Relaxed structures: MoSn2

In MoSn2, a fraction x of the Mo atoms was replaced by W. Every composition used one cell of 9 atoms with 3 of these sites, and the atoms and the lattice relaxed.

MoSn2 (P6222), relaxed in r2SCAN:
{"group": "P6_222", "cell": {"a": 5.211, "c": 7.448}, "sites": [["Mo", "3d", 0, 0.5, "1/6"], ["Sn", "6j", 0.1692, 0.3385, 0.5]]}

Mo2WSn6 (C222), relaxed in r2SCAN:
{"group": "C222", "cell": {"a": 5.208, "b": 9.017, "c": 7.455}, "sites": [["Mo", "4k", 0.25, 0.25, 0.8335], ["Sn", "4h", 0, 0.1696, 0.5], ["Sn", "8l", 0.2469, 0.4154, 0.1665], ["W", "2c", 0, 0.5, 0.5]]}

Mo2WSn6 (C222), relaxed in PBE:
{"group": "C222", "cell": {"a": 5.253, "b": 9.097, "c": 7.499}, "sites": [["Mo", "4k", 0.25, 0.25, 0.8336], ["Sn", "4h", 0, 0.1699, 0.5], ["Sn", "8l", 0.2464, 0.4152, 0.1664], ["W", "2c", 0, 0.5, 0.5]]}

MoW2Sn6 (C222), relaxed in r2SCAN:
{"group": "C222", "cell": {"a": 5.202, "b": 9.014, "c": 7.462}, "sites": [["Mo", "2c", 0, 0.5, 0.5], ["Sn", "4h", 0, 0.1685, 0.5], ["Sn", "8l", 0.2459, 0.4155, 0.1669], ["W", "4k", 0.25, 0.25, 0.8331]]}

MoW2Sn6 (C222), relaxed in PBE:
{"group": "C222", "cell": {"a": 5.25, "b": 9.096, "c": 7.506}, "sites": [["Mo", "2c", 0, 0.5, 0.5], ["Sn", "4h", 0, 0.1688, 0.5], ["Sn", "8l", 0.2454, 0.4154, 0.167], ["W", "4k", 0.25, 0.25, 0.833]]}

WSn2 (P6222), relaxed in r2SCAN:
{"group": "P6_222", "cell": {"a": 5.198, "c": 7.472}, "sites": [["Sn", "6j", 0.1689, 0.3378, 0.5], ["W", "3d", 0, 0.5, "1/6"]]}
